NaNi2O3 (C2/m)

The starting structure is Materials Project mp-1302089.

VASP relaxed the atoms and the lattice in PBE+U, with PBE PAW potentials (O, Na_pv, Ni_pv), a 520 eV cutoff, Gaussian smearing of 0.05 eV, U = 6.2 eV on Ni d and 5×5×2 k-points along the computed cell's own vectors. r2SCAN was run once at that geometry, with no U, from the same starting spins. The spins are collinear and spin–orbit coupling is left out, so no moment has an orbital part. An atom's moment is the part within a sphere round it, so the atoms' moments needn't add up to the cell's. In a test, such moments on V to Ni lay typically 0.2 to 0.4 μB from measured ordered moments. In a test, a search of spin orders like the one below ended with antiparallel spins for three in four known antiferromagnets, and with parallel ones for seven in eight ferromagnets.

Computing times, on virtual CPUs of a shared server
Method | k-points | Work | Runs | Total CPU time
PBE+U (VASP) | 5×5×2 | 1 cell of 24 atoms, relaxed | 10 | 7.1 h
r2SCAN (VASP) | 5×5×2 | 1 cell of 24 atoms, fixed geometry | 1 | 1.7 h
A total includes any relaxation, mostly from another method's geometry, and further runs for band edges, spin states, other properties or references, whose cells and meshes can differ.

In a metal, r2SCAN tends to overstate moments. The PBE+U formation energy is against the pure elements, each relaxed by the same method but with no U on Ni. It includes the fitted corrections of Wang et al. (2021) that the Materials Project uses: −0.687 eV for each O and −2.541 eV for each Ni. In a test on known compounds, such values lay typically 0.05 eV per atom from measured enthalpies, and over 0.18 in one case of ten. It doesn't show whether the crystal is stable against other compounds.

Property | Method and value
Net spin moment of the 24-atom cell | PBE+U gives 12.00 μB, r2SCAN gives 10.18 μB
Formation energy | PBE+U gives −1.285 eV/atom
Volume | PBE+U gives 9.92 Å³ per atom

In PBE+U the state given has parallel spins, and no gap or one of under 0.1 eV. Its spins started with sizes of 1 μB on Ni. The crystal was first relaxed from a start with parallel spins, and two other patterns of signs were then tried at that geometry. The first state is the one given. The nearest other had antiparallel spins that don't cancel, with a net moment of 4.00 μB for this cell, and lay 3 meV per atom of Ni above it. So small a difference leaves the true order open. The relaxation kept the symmetry of the atoms and their starting spins. Any distortions of under 0.02 Å were then averaged out. r2SCAN reached another spin state than PBE+U did.

The crystal is monoclinic, C2/m (No. 12), with a = 5.314 Å, b = 8.979 Å, c = 5.334 Å, β = 110.8°. These and the sites are of the conventional cell, and the computed one has 24 atoms.

Element | Site | Position | Spin moment in PBE+U (μB) | Spin moment in r2SCAN (μB)
O | 4i | 0.2895, 0, 0.2595 | −0.02 | 0.11
O | 8j | 0.2645, 0.3492, 0.2891 | −0.06 | 0.07
Na | 4g | 0, 0.1697, 0 | 0.00 | 0.00
Ni | 2c | 0, 0, 1/2 | 1.25 | 0.11
Ni | 4h | 0, 0.3349, 1/2 | 1.68 | 1.50
Ni | 2b | 0, 1/2, 0 | 1.72 | 1.40